Relaxed structures: ScIn2S4

In ScIn2S4, a fraction x of the Sc atoms was replaced by Lu. Every composition used one cell of 14 atoms with 2 of these sites, and the atoms and the lattice relaxed.

ScIn2S4 (Imma), relaxed in SG4 (VASP):
{"group": "Imma", "cell": {"a": 7.548, "b": 7.669, "c": 10.999}, "sites": [["In", "4a", 0, 0, 0], ["In", "4e", 0, 0.25, 0.6256], ["S", "8h", 0, 0.0204, 0.2415], ["S", "8i", 0.2368, 0.25, 0.0164], ["Sc", "4c", 0.25, 0.25, 0.25]]}

ScIn2S4 (Imma), relaxed in HISS (our DFT code):
{"group": "Imma", "cell": {"a": 7.631, "b": 7.668, "c": 10.964}, "sites": [["In", "4a", 0, 0, 0], ["In", "4e", 0, 0.25, 0.6227], ["S", "8h", 0, 0.0196, 0.2423], ["S", "8i", 0.2339, 0.25, 0.014], ["Sc", "4c", 0.25, 0.25, 0.25]]}

ScIn2S4 (Imma), relaxed in HSE06 (our DFT code):
{"group": "Imma", "cell": {"a": 7.669, "b": 7.722, "c": 11.028}, "sites": [["In", "4a", 0, 0, 0], ["In", "4e", 0, 0.25, 0.6236], ["S", "8h", 0, 0.0215, 0.2423], ["S", "8i", 0.2336, 0.25, 0.0147], ["Sc", "4c", 0.25, 0.25, 0.25]]}

LuScIn4S8 (C2/m), relaxed in SG4 (VASP):
{"group": "C2/m", "cell": {"a": 13.468, "b": 7.678, "c": 7.692, "beta": 124.8}, "sites": [["In", "4e", 0.25, 0.25, 0], ["In", "4i", 0.1278, 0.5, 0.3802], ["Lu", "2c", 0, 0, 0.5], ["S", "4i", 0.2335, 0, 0.2171], ["S", "4i", 0.2399, 0, 0.756], ["S", "8j", 0.0083, 0.2327, 0.7641], ["Sc", "2a", 0, 0, 0]]}

LuScIn4S8 (C2/m), relaxed in r2SCAN+SOC (our DFT code):
{"group": "C2/m", "cell": {"a": 13.555, "b": 7.73, "c": 7.789, "beta": 124.94}, "sites": [["In", "4e", 0.25, 0.25, 0], ["In", "4i", 0.1286, 0.5, 0.3807], ["Lu", "2c", 0, 0, 0.5], ["S", "4i", 0.235, 0, 0.2177], ["S", "4i", 0.2405, 0, 0.7574], ["S", "8j", 0.0078, 0.2324, 0.7627], ["Sc", "2a", 0, 0, 0]]}

LuScIn4S8 (C2/m), relaxed in HISS (our DFT code):
{"group": "C2/m", "cell": {"a": 13.486, "b": 7.66, "c": 7.805, "beta": 125.13}, "sites": [["In", "4e", 0.25, 0.25, 0], ["In", "4i", 0.1314, 0, 0.3828], ["Lu", "2d", 0, 0.5, 0.5], ["S", "4i", 0.2361, 0.5, 0.2173], ["S", "4i", 0.2422, 0.5, 0.7621], ["S", "8j", 0.0075, 0.2661, 0.7635], ["Sc", "2b", 0, 0.5, 0]]}

LuScIn4S8 (C2/m), relaxed in HSE06 (our DFT code):
{"group": "C2/m", "cell": {"a": 13.561, "b": 7.719, "c": 7.84, "beta": 125.07}, "sites": [["In", "4e", 0.25, 0.25, 0], ["In", "4i", 0.1304, 0, 0.3821], ["Lu", "2d", 0, 0.5, 0.5], ["S", "4i", 0.2353, 0.5, 0.2158], ["S", "4i", 0.2416, 0.5, 0.762], ["S", "8j", 0.0078, 0.2678, 0.7639], ["Sc", "2b", 0, 0.5, 0]]}

LuIn2S4 (Imma), relaxed in PBEsol (our DFT code):
{"group": "Imma", "cell": {"a": 7.692, "b": 7.851, "c": 11.121}, "sites": [["In", "4d", 0.25, 0.25, 0.75], ["In", "4e", 0, 0.25, 0.3684], ["Lu", "4a", 0, 0, 0], ["S", "8h", 0, 0.0187, 0.7605], ["S", "8i", 0.2351, 0.25, 0.9925]]}

LuIn2S4 (Imma), relaxed in SG4 (VASP):
{"group": "Imma", "cell": {"a": 7.674, "b": 7.857, "c": 11.105}, "sites": [["In", "4d", 0.25, 0.25, 0.75], ["In", "4e", 0, 0.25, 0.3676], ["Lu", "4a", 0, 0, 0], ["S", "8h", 0, 0.0193, 0.76], ["S", "8i", 0.2359, 0.25, 0.9923]]}

LuIn2S4 (Imma), relaxed in HSE06 (our DFT code):
{"group": "Imma", "cell": {"a": 7.685, "b": 8.098, "c": 11.11}, "sites": [["In", "4d", 0.25, 0.25, 0.75], ["In", "4e", 0, 0.25, 0.1376], ["Lu", "4b", 0, 0, 0.5], ["S", "8h", 0, 0.0261, 0.7431], ["S", "8i", 0.2351, 0.25, 0.506]]}
